Relaxed structures: C6H14P4O4Te2

Biaxial strain was applied to C6H14P4O4Te2 in the (001) plane. Positive strain is tensile. The atoms and the rest of the lattice relaxed, so that the only stress is the imposed one.

C6H14P4O4Te2 (P-1), relaxed in rVV10:
{"group": "P-1", "cell": {"a": 5.925, "b": 7.607, "c": 10.071, "alpha": 104.03, "beta": 103.97, "gamma": 102.13}, "sites": [["C", "2i", 0.0902, 0.5264, 0.5763], ["C", "2i", 0.4296, 0.1842, 0.8072], ["C", "2i", 0.4929, 0.3381, 0.2879], ["H", "2i", 0.126, 0.6572, 0.1174], ["H", "2i", 0.2159, 0.1086, 0.5414], ["H", "2i", 0.2617, 0.7104, 0.9461], ["H", "2i", 0.3227, 0.3256, 0.314], ["H", "2i", 0.407, 0.7191, 0.3818], ["H", "2i", 0.4805, 0.559, 0.7703], ["H", "2i", 0.4983, 0.2009, 0.224], ["O", "2i", 0.032, 0.5037, 0.6804], ["O", "2i", 0.3155, 0.5983, 0.574], ["P", "2i", 0.3209, 0.632, 0.0605], ["P", "2i", 0.4476, 0.1123, 0.6277], ["Te", "2i", 0.1381, 0.0561, 0.8599]]}

C6H14P4O4Te2 (P-1), -2.4% biaxial strain in the (001) plane, relaxed in rVV10:
{"group": "P-1", "cell": {"a": 5.79, "b": 7.422, "c": 10.229, "alpha": 104.26, "beta": 102.62, "gamma": 102.17}, "sites": [["C", "2i", 0.0865, 0.5255, 0.5752], ["C", "2i", 0.4308, 0.1865, 0.807], ["C", "2i", 0.4951, 0.3382, 0.2872], ["H", "2i", 0.1201, 0.6444, 0.124], ["H", "2i", 0.2103, 0.1098, 0.5495], ["H", "2i", 0.2568, 0.7048, 0.9542], ["H", "2i", 0.3201, 0.3387, 0.3107], ["H", "2i", 0.4082, 0.7136, 0.3823], ["H", "2i", 0.46, 0.5615, 0.7718], ["H", "2i", 0.492, 0.1923, 0.2283], ["O", "2i", 0.0174, 0.4986, 0.675], ["O", "2i", 0.3186, 0.6006, 0.5764], ["P", "2i", 0.3201, 0.6241, 0.0655], ["P", "2i", 0.4474, 0.1134, 0.6293], ["Te", "2i", 0.1381, 0.0534, 0.864]]}

C6H14P4O4Te2 (P-1), -1.2% biaxial strain in the (001) plane, relaxed in rVV10:
{"group": "P-1", "cell": {"a": 5.86, "b": 7.513, "c": 10.136, "alpha": 104.12, "beta": 103.29, "gamma": 102.16}, "sites": [["C", "2i", 0.089, 0.526, 0.5757], ["C", "2i", 0.4306, 0.1857, 0.8079], ["C", "2i", 0.493, 0.3377, 0.2887], ["H", "2i", 0.123, 0.6503, 0.1196], ["H", "2i", 0.2147, 0.1102, 0.546], ["H", "2i", 0.2599, 0.7046, 0.9482], ["H", "2i", 0.3204, 0.3288, 0.3141], ["H", "2i", 0.4057, 0.7166, 0.3811], ["H", "2i", 0.4744, 0.5592, 0.7694], ["H", "2i", 0.4964, 0.1973, 0.2263], ["O", "2i", 0.0268, 0.5015, 0.6782], ["O", "2i", 0.3171, 0.5995, 0.5743], ["P", "2i", 0.3209, 0.6271, 0.0624], ["P", "2i", 0.4484, 0.1128, 0.6291], ["Te", "2i", 0.1379, 0.0554, 0.8625]]}

C6H14P4O4Te2 (P-1), +1.2% biaxial strain in the (001) plane, relaxed in rVV10:
{"group": "P-1", "cell": {"a": 6.002, "b": 7.695, "c": 10.016, "alpha": 103.85, "beta": 104.55, "gamma": 102.15}, "sites": [["C", "2i", 0.0917, 0.5276, 0.5766], ["C", "2i", 0.4281, 0.1838, 0.8072], ["C", "2i", 0.4929, 0.338, 0.2896], ["H", "2i", 0.1307, 0.6615, 0.1147], ["H", "2i", 0.217, 0.107, 0.5381], ["H", "2i", 0.2662, 0.7109, 0.943], ["H", "2i", 0.3264, 0.3238, 0.3171], ["H", "2i", 0.4097, 0.7217, 0.3822], ["H", "2i", 0.4866, 0.5609, 0.7701], ["H", "2i", 0.4989, 0.2029, 0.2254], ["O", "2i", 0.0384, 0.5093, 0.6832], ["O", "2i", 0.3133, 0.5962, 0.5719], ["P", "2i", 0.3233, 0.6344, 0.059], ["P", "2i", 0.4462, 0.1116, 0.6271], ["Te", "2i", 0.1385, 0.0577, 0.8586]]}

C6H14P4O4Te2 (P-1), +2.4% biaxial strain in the (001) plane, relaxed in rVV10:
{"group": "P-1", "cell": {"a": 6.073, "b": 7.786, "c": 9.969, "alpha": 103.69, "beta": 105.13, "gamma": 102.15}, "sites": [["C", "2i", 0.0926, 0.5277, 0.5771], ["C", "2i", 0.4269, 0.182, 0.8059], ["C", "2i", 0.4938, 0.3393, 0.2896], ["H", "2i", 0.1345, 0.6674, 0.1137], ["H", "2i", 0.218, 0.1053, 0.5335], ["H", "2i", 0.2686, 0.7187, 0.9427], ["H", "2i", 0.3304, 0.326, 0.3181], ["H", "2i", 0.4117, 0.7241, 0.3832], ["H", "2i", 0.4882, 0.5617, 0.7715], ["H", "2i", 0.4979, 0.2052, 0.2254], ["O", "2i", 0.043, 0.5108, 0.6849], ["O", "2i", 0.3111, 0.5946, 0.5713], ["P", "2i", 0.324, 0.6398, 0.0579], ["P", "2i", 0.445, 0.1111, 0.6254], ["Te", "2i", 0.1392, 0.058, 0.8559]]}

C6H14P4O4Te2 (P-1), +2.4% biaxial strain in the (001) plane, other dimensions held, relaxed in rVV10:
{"group": "P-1", "cell": {"a": 6.076, "b": 7.787, "c": 10.09, "alpha": 103.94, "beta": 104.52, "gamma": 102.17}, "sites": [["C", "2i", 0.0901, 0.5285, 0.5765], ["C", "2i", 0.4293, 0.1835, 0.8073], ["C", "2i", 0.4991, 0.3427, 0.2902], ["H", "2i", 0.1339, 0.6644, 0.1154], ["H", "2i", 0.2209, 0.1081, 0.54], ["H", "2i", 0.2672, 0.7165, 0.946], ["H", "2i", 0.3351, 0.3373, 0.3173], ["H", "2i", 0.4111, 0.7231, 0.381], ["H", "2i", 0.4741, 0.562, 0.7722], ["H", "2i", 0.4986, 0.2052, 0.2298], ["O", "2i", 0.036, 0.5153, 0.6828], ["O", "2i", 0.3102, 0.592, 0.5719], ["P", "2i", 0.3233, 0.6379, 0.0593], ["P", "2i", 0.4468, 0.112, 0.6281], ["Te", "2i", 0.142, 0.0597, 0.8577]]}
